Computed properties of ScPtNiZn (I-4m2)

This crystal was derived from ScPtPdZn (I-4m2) by replacing Pd by Ni.

The geometry is from r2SCAN (our DFT code, 500 eV cutoff) under symmetry constraints. Single-point runs followed with RPA@r2SCAN (VASP). Values from the hybrid HSE06 (our DFT code) and PBEsol (our DFT code) follow a separate relaxation.

Computing times, on virtual CPUs of a shared AMD EPYC server
Method | k-points | One run
r2SCAN (our DFT code) | 12×12×12 | 69 s on 1 CPU
PBEsol (our DFT code) | 12×12×12 | 44 s on 1 CPU
r2SCAN (our DFT code, second run) | 12×12×12 | 49 s on 1 CPU
SCAN+rVV10 (VASP) | 12×12×12 | not given
HSE06 (our DFT code) | 10×10×10 | 65 s on 6 CPUs
RPA@r2SCAN (VASP) | n/a | not given
PBEsol+DMFT (w2dynamics) | 16×16×16 | not given
One run is the wall time to compute the 4-atom cell from scratch, at fixed geometry with those k-points, plus any analysis of its bands, orbitals and charges, which differs between methods. The RPA's time for a cell covers about twenty starts of its program, on the primitive cell and several k-meshes, which count as one run. DMFT's k-points and times are for primitive cells, which can have fewer atoms, and one run covers its bands and all the iterations of its loop.

The properties listed below are for a state with no moment on Ni. The RPA's numerical error is about 5 meV per atom in a crystal with a clear gap and 15 in one without, or at times three times that, so it doesn't resolve smaller differences. Its formation energies count from magnetic elements whose own energies can be 0.1 to 0.2 eV per atom off. HSE06 tends to make a metal's bands too wide and its moments too large, so a GGA is often nearer to measurement. The density of states is a broadened average over interpolated bands, and can be 20% or more from the value at the Fermi level itself.

Formation energy (eV/atom): r2SCAN gives −0.743, HSE06 gives −0.807, PBEsol gives −0.710, RPA@r2SCAN gives −0.730
Volume per atom (Å³): r2SCAN gives 14.60, HSE06 gives 14.73, PBEsol gives 14.32
Bulk modulus (GPa): PBEsol gives 158
Density of states at E_F (states/eV per atom): r2SCAN gives 0.36, HSE06 gives 0.28, PBEsol gives 0.38
Shear modulus (GPa): PBEsol gives 56
Debye temperature from elasticity (K): PBEsol gives 318
Highest phonon at Γ (cm⁻¹): r2SCAN gives 282, HSE06 gives 281, PBEsol gives 284

It has no band gap in r2SCAN. It has none in HSE06 either. Dynamical mean-field theory (PBEsol+DMFT in w2dynamics; U = 8.5 eV and J = 0.93 eV on Ni d) describes the paramagnet at 600 K. Such results depend on U and J. The paramagnet is a Fermi liquid. It has a mass enhancement of 1.1 and no large unscreened d moment.

At 0 K, r2SCAN finds no imaginary vibration at the zone centre.

The crystal is tetragonal (I-4m2). Its primitive cell in extended XYZ format, in Å:
4
Lattice="-2.007 2.007 3.6239 2.007 -2.007 3.6239 2.007 2.007 -3.6239" pbc="T T T"
Sc 0 0 0
Zn 0 0 3.624
Ni 2.007 0 1.812
Pt 0 2.007 1.812